Relaxed structures: B3Al2Sb5

In B3Al2Sb5, every Sb atom was replaced by P or As. Each began in the structure of B3Al2Sb5, and the atoms and the lattice relaxed within its symmetry.

B3Al2Sb5 (C2), relaxed in PBE (VASP):
{"group": "C2", "cell": {"a": 12.462, "b": 5.686, "c": 8.862, "beta": 133.88}, "sites": [["Al", "4c", 0.1962, 0.0006, 0.6027], ["B", "2a", 0, 0.0051, 0], ["B", "4c", 0.1107, 0.5, 0.8174], ["Sb", "2b", 0, 0.6809, 0.5], ["Sb", "4c", 0.0713, 0.2534, 0.2631], ["Sb", "4c", 0.1891, 0.778, 0.0724]]}

B3Al2Sb5 (C2), relaxed in r2SCAN (GPAW):
{"group": "C2", "cell": {"a": 12.371, "b": 5.639, "c": 8.794, "beta": 133.92}, "sites": [["Al", "4c", 0.1967, 0.0003, 0.6028], ["B", "2a", 0, 0.0053, 0], ["B", "4c", 0.1105, 0.5001, 0.817], ["Sb", "2b", 0, 0.6828, 0.5], ["Sb", "4c", 0.0716, 0.2531, 0.2637], ["Sb", "4c", 0.1893, 0.7775, 0.0731]]}

B3Al2P5 (C2), relaxed in PBE (VASP):
{"group": "C2", "cell": {"a": 10.813, "b": 4.957, "c": 7.686, "beta": 133.45}, "sites": [["Al", "4c", 0.1972, 0.0007, 0.6035], ["B", "2a", 0, 0.0059, 0], ["B", "4c", 0.1115, 0.4995, 0.8177], ["P", "2b", 0, 0.6749, 0.5], ["P", "4c", 0.0664, 0.253, 0.2575], ["P", "4c", 0.1876, 0.7813, 0.0684]]}
